Relaxed structures: CaRu2S5O

A uniaxial stress strained CaRu2S5O along [100]. Positive strain is tensile. Indices refer to the conventional cell of the ordered crystal (Cm). The atoms and the rest of the lattice relaxed, so that the only stress is the imposed one.

CaRu2S5O (Cm), relaxed in r2SCAN (VASP):
{"group": "Cm", "cell": {"a": 6.311, "b": 10.621, "c": 4.485, "beta": 92.11}, "sites": [["Ca", "2a", 0.0266, 0, 0.1871], ["O", "2a", 0.3753, 0, 0.2841], ["Ru", "4b", 0.4928, 0.1602, 0.4727], ["S", "2a", 0.2066, 0.5, 0.691], ["S", "4b", 0.1818, 0.1856, 0.772], ["S", "4b", 0.271, 0.2886, 0.1743]]}

CaRu2S5O (Cm), -2% uniaxial strain along [100], relaxed in r2SCAN (VASP):
{"group": "Cm", "cell": {"a": 6.185, "b": 10.733, "c": 4.499, "beta": 91.96}, "sites": [["Ca", "2a", 0.4765, 0.5, 0.8141], ["O", "2a", 0.1225, 0.5, 0.719], ["Ru", "4b", 0.0072, 0.3411, 0.5268], ["S", "2a", 0.2928, 0, 0.3046], ["S", "4b", 0.2261, 0.2125, 0.8259], ["S", "4b", 0.3207, 0.3138, 0.2285]]}

CaRu2S5O (Cm), -2% uniaxial strain along [100], relaxed in PBEsol (VASP):
{"group": "Cm", "cell": {"a": 6.111, "b": 10.545, "c": 4.456, "beta": 91.84}, "sites": [["Ca", "2a", 0.0327, 0, 0.2034], ["O", "2a", 0.3907, 0, 0.2601], ["Ru", "4b", 0.4903, 0.1602, 0.4732], ["S", "2a", 0.1989, 0.5, 0.7115], ["S", "4b", 0.1745, 0.1835, 0.766], ["S", "4b", 0.274, 0.2899, 0.1733]]}

CaRu2S5O (Cm), -1% uniaxial strain along [100], relaxed in r2SCAN (VASP):
{"group": "Cm", "cell": {"a": 6.248, "b": 10.679, "c": 4.491, "beta": 92.03}, "sites": [["Ca", "2a", 0.025, 0, 0.1862], ["O", "2a", 0.3762, 0, 0.2829], ["Ru", "4b", 0.4928, 0.1595, 0.473], ["S", "2a", 0.207, 0.5, 0.693], ["S", "4b", 0.1806, 0.1859, 0.7718], ["S", "4b", 0.2725, 0.2881, 0.1742]]}

CaRu2S5O (Cm), -1% uniaxial strain along [100], relaxed in PBEsol (VASP):
{"group": "Cm", "cell": {"a": 6.174, "b": 10.483, "c": 4.449, "beta": 91.9}, "sites": [["Ca", "2a", 0.0344, 0, 0.2043], ["O", "2a", 0.389, 0, 0.2616], ["Ru", "4b", 0.4901, 0.161, 0.473], ["S", "2a", 0.1992, 0.5, 0.7083], ["S", "4b", 0.1762, 0.1831, 0.7664], ["S", "4b", 0.2723, 0.2907, 0.1734]]}

CaRu2S5O (Cm), +1% uniaxial strain along [100], relaxed in r2SCAN (VASP):
{"group": "Cm", "cell": {"a": 6.374, "b": 10.56, "c": 4.479, "beta": 92.19}, "sites": [["Ca", "2a", 0.0285, 0, 0.1888], ["O", "2a", 0.3745, 0, 0.2848], ["Ru", "4b", 0.4928, 0.161, 0.4723], ["S", "2a", 0.206, 0.5, 0.6889], ["S", "4b", 0.1831, 0.1852, 0.7722], ["S", "4b", 0.2695, 0.2893, 0.1743]]}

CaRu2S5O (Cm), +1% uniaxial strain along [100], relaxed in PBEsol (VASP):
{"group": "Cm", "cell": {"a": 6.298, "b": 10.36, "c": 4.436, "beta": 92.02}, "sites": [["Ca", "2a", 0.0378, 0, 0.2071], ["O", "2a", 0.3859, 0, 0.2642], ["Ru", "4b", 0.4898, 0.1627, 0.4725], ["S", "2a", 0.1994, 0.5, 0.7021], ["S", "4b", 0.1795, 0.1825, 0.767], ["S", "4b", 0.2691, 0.2922, 0.1738]]}

CaRu2S5O (Cm), +2% uniaxial strain along [100], relaxed in r2SCAN (VASP):
{"group": "Cm", "cell": {"a": 6.437, "b": 10.496, "c": 4.474, "beta": 92.29}, "sites": [["Ca", "2a", 0.0305, 0, 0.1909], ["O", "2a", 0.374, 0, 0.285], ["Ru", "4b", 0.4928, 0.1618, 0.472], ["S", "2a", 0.2052, 0.5, 0.6871], ["S", "4b", 0.1844, 0.1847, 0.7723], ["S", "4b", 0.268, 0.29, 0.1742]]}

CaRu2S5O (Cm), +2% uniaxial strain along [100], relaxed in PBEsol (VASP):
{"group": "Cm", "cell": {"a": 6.361, "b": 10.297, "c": 4.429, "beta": 92.09}, "sites": [["Ca", "2a", 0.0395, 0, 0.2089], ["O", "2a", 0.3845, 0, 0.2652], ["Ru", "4b", 0.4896, 0.1636, 0.4723], ["S", "2a", 0.1993, 0.5, 0.6992], ["S", "4b", 0.1812, 0.1822, 0.7671], ["S", "4b", 0.2676, 0.293, 0.174]]}

CaRu2S5O (Cm), +2% uniaxial strain along [100], other dimensions held, relaxed in r2SCAN (VASP):
{"group": "Cm", "cell": {"a": 6.437, "b": 10.621, "c": 4.484, "beta": 92.14}, "sites": [["Ca", "2a", 0.0286, 0, 0.1818], ["O", "2a", 0.3712, 0, 0.292], ["Ru", "4b", 0.493, 0.1606, 0.4728], ["S", "2a", 0.2058, 0.5, 0.6844], ["S", "4b", 0.1844, 0.1867, 0.7725], ["S", "4b", 0.2699, 0.2894, 0.1757]]}

CaRu2S5O (Cm), +2% uniaxial strain along [100], other dimensions held, relaxed in PBEsol (VASP):
{"group": "Cm", "cell": {"a": 6.361, "b": 10.421, "c": 4.443, "beta": 91.99}, "sites": [["Ca", "2a", 0.0364, 0, 0.1991], ["O", "2a", 0.3814, 0, 0.2736], ["Ru", "4b", 0.4904, 0.1625, 0.4728], ["S", "2a", 0.2, 0.5, 0.6968], ["S", "4b", 0.1813, 0.1841, 0.7669], ["S", "4b", 0.2695, 0.2921, 0.1755]]}
